Relaxed structures: K2Ca2PAs

In K2Ca2PAs, one As atom in 4 was replaced by Si, S or Ge. All runs used one cell of 24 atoms, in which the atoms and the lattice relaxed.

K2Ca2PAs (P4mm), relaxed in r2SCAN:
{"group": "P4mm", "cell": {"a": 5.057, "c": 7.578}, "sites": [["As", "1a", 0, 0, 0.5688], ["Ca", "2c", 0, 0.5, 0.3712], ["K", "1a", 0, 0, 0.9999], ["K", "1b", 0.5, 0.5, 0.7546], ["P", "1b", 0.5, 0.5, 0.1882]]}

K2Ca2PAs (P4mm), relaxed in r2SCAN+rVV10:
{"group": "P4mm", "cell": {"a": 5.029, "c": 7.539}, "sites": [["As", "1b", 0.5, 0.5, 0.5704], ["Ca", "2c", 0, 0.5, 0.3712], ["K", "1a", 0, 0, 0.754], ["K", "1b", 0.5, 0.5, 0.0007], ["P", "1a", 0, 0, 0.1865]]}

Si substituting for As in K2Ca2PAs (P4mm), 1 in 4, spin-polarized, relaxed in r2SCAN:
{"group": "I4mm", "cell": {"a": 10.117, "c": 15.3}, "sites": [["As", "2a", 0, 0, 0.7156], ["As", "4b", 0, 0.5, 0.2164], ["Ca", "8d", 0, 0.25, 0.8138], ["Ca", "8d", 0, 0.2506, 0.317], ["K", "2a", 0, 0, 0.5008], ["K", "2a", 0, 0, 0.994], ["K", "4b", 0, 0.5, 0.0017], ["K", "8c", 0.2497, 0.2497, 0.1217], ["P", "8c", 0.2491, 0.2491, 0.906], ["Si", "2a", 0, 0, 0.2114]]}

Si substituting for As in K2Ca2PAs (P4mm), 1 in 4, spin-polarized, relaxed in PBEsol:
{"group": "I4mm", "cell": {"a": 10.034, "c": 15.133}, "sites": [["As", "2a", 0, 0, 0.7153], ["As", "4b", 0, 0.5, 0.2159], ["Ca", "8d", 0, 0.2499, 0.8141], ["Ca", "8d", 0, 0.2505, 0.3168], ["K", "2a", 0, 0, 0.5007], ["K", "2a", 0, 0, 0.9947], ["K", "4b", 0, 0.5, 0.0014], ["K", "8c", 0.2495, 0.2495, 0.1219], ["P", "8c", 0.2492, 0.2492, 0.9062], ["Si", "2a", 0, 0, 0.2113]]}

S substituting for As in K2Ca2PAs (P4mm), 1 in 4, relaxed in r2SCAN:
{"group": "I4mm", "cell": {"a": 10.207, "c": 15.114}, "sites": [["As", "2a", 0, 0, 0.7144], ["As", "4b", 0, 0.5, 0.2157], ["Ca", "8d", 0, 0.2482, 0.8178], ["Ca", "8d", 0, 0.2518, 0.3114], ["K", "2a", 0, 0, 0.0215], ["K", "2a", 0, 0, 0.4915], ["K", "4b", 0, 0.5, 0.0006], ["K", "8c", 0.2315, 0.2315, 0.6183], ["P", "8c", 0.2459, 0.2459, 0.4019], ["S", "2a", 0, 0, 0.2346]]}

S substituting for As in K2Ca2PAs (P4mm), 1 in 4, relaxed in PBEsol:
{"group": "I4mm", "cell": {"a": 10.125, "c": 14.949}, "sites": [["As", "2a", 0, 0, 0.7142], ["As", "4b", 0, 0.5, 0.2154], ["Ca", "8d", 0, 0.2483, 0.8179], ["Ca", "8d", 0, 0.2515, 0.3114], ["K", "2a", 0, 0, 0.0208], ["K", "2a", 0, 0, 0.4916], ["K", "4b", 0, 0.5, 0.0004], ["K", "8c", 0.2315, 0.2315, 0.6184], ["P", "8c", 0.2459, 0.2459, 0.4022], ["S", "2a", 0, 0, 0.2345]]}

Ge substituting for As in K2Ca2PAs (P4mm), 1 in 4, spin-polarized, relaxed in r2SCAN:
{"group": "I4mm", "cell": {"a": 10.121, "c": 15.303}, "sites": [["As", "2a", 0, 0, 0.7156], ["As", "4b", 0, 0.5, 0.2165], ["Ca", "8d", 0, 0.25, 0.8138], ["Ca", "8d", 0, 0.2509, 0.3171], ["Ge", "2a", 0, 0, 0.2107], ["K", "2a", 0, 0, 0.5008], ["K", "2a", 0, 0, 0.9939], ["K", "4b", 0, 0.5, 0.0019], ["K", "8c", 0.2499, 0.2499, 0.1217], ["P", "8c", 0.2491, 0.2491, 0.906]]}

Ge substituting for As in K2Ca2PAs (P4mm), 1 in 4, spin-polarized, relaxed in PBEsol:
{"group": "I4mm", "cell": {"a": 10.041, "c": 15.141}, "sites": [["As", "2a", 0, 0, 0.7154], ["As", "4b", 0, 0.5, 0.2161], ["Ca", "8d", 0, 0.2499, 0.8141], ["Ca", "8d", 0, 0.2509, 0.317], ["Ge", "2a", 0, 0, 0.2103], ["K", "2a", 0, 0, 0.5008], ["K", "2a", 0, 0, 0.9943], ["K", "4b", 0, 0.5, 0.0017], ["K", "8c", 0.2498, 0.2498, 0.1218], ["P", "8c", 0.2492, 0.2492, 0.9061]]}

Ge substituting for As in K2Ca2PAs (P4mm), 1 in 4, spin-polarized, relaxed in r2SCAN+rVV10:
{"group": "I4mm", "cell": {"a": 10.063, "c": 15.227}, "sites": [["As", "2a", 0, 0, 0.7148], ["As", "4b", 0, 0.5, 0.2157], ["Ca", "8d", 0, 0.25, 0.8139], ["Ca", "8d", 0, 0.2508, 0.3171], ["Ge", "2a", 0, 0, 0.2099], ["K", "2a", 0, 0, 0.5004], ["K", "2a", 0, 0, 0.9937], ["K", "4b", 0, 0.5, 0.0014], ["K", "8c", 0.2497, 0.2497, 0.622], ["P", "8c", 0.2491, 0.2491, 0.9069]]}
